Relaxed structures: CdIn2O4

A uniaxial stress strained CdIn2O4 along [110]. Positive strain is tensile. The atoms and the rest of the lattice relaxed, so that the only stress is the imposed one.

CdIn2O4 (Fd-3m), +0.5% uniaxial strain along [110], relaxed in PBE (VASP):
{"group": "Imma", "cell": {"a": 6.597, "b": 6.632, "c": 9.303}, "sites": [["Cd", "4e", 0, 0.25, 0.3744], ["In", "4a", 0, 0, 0], ["In", "4d", 0.25, 0.25, 0.75], ["O", "8h", 0, 0.027, 0.7628], ["O", "8i", 0.2231, 0.25, 0.9874]]}

CdIn2O4 (Fd-3m), +1% uniaxial strain along [110], relaxed in PBE (VASP):
{"group": "Imma", "cell": {"a": 6.595, "b": 6.665, "c": 9.275}, "sites": [["Cd", "4e", 0, 0.25, 0.3738], ["In", "4a", 0, 0, 0], ["In", "4d", 0.25, 0.25, 0.75], ["O", "8h", 0, 0.0276, 0.7623], ["O", "8i", 0.2225, 0.25, 0.9879]]}

CdIn2O4 (Fd-3m), +1.5% uniaxial strain along [110], relaxed in PBE (VASP):
{"group": "Imma", "cell": {"a": 6.593, "b": 6.698, "c": 9.246}, "sites": [["Cd", "4e", 0, 0.25, 0.3732], ["In", "4a", 0, 0, 0], ["In", "4d", 0.25, 0.25, 0.75], ["O", "8h", 0, 0.0281, 0.7619], ["O", "8i", 0.222, 0.25, 0.9885]]}

CdIn2O4 (Fd-3m), +1.5% uniaxial strain along [110], other dimensions held, relaxed in PBE (VASP):
{"group": "Imma", "cell": {"a": 6.599, "b": 6.698, "c": 9.332}, "sites": [["Cd", "4e", 0, 0.25, 0.3734], ["In", "4a", 0, 0, 0], ["In", "4d", 0.25, 0.25, 0.75], ["O", "8h", 0, 0.0276, 0.7629], ["O", "8i", 0.2226, 0.25, 0.9874]]}
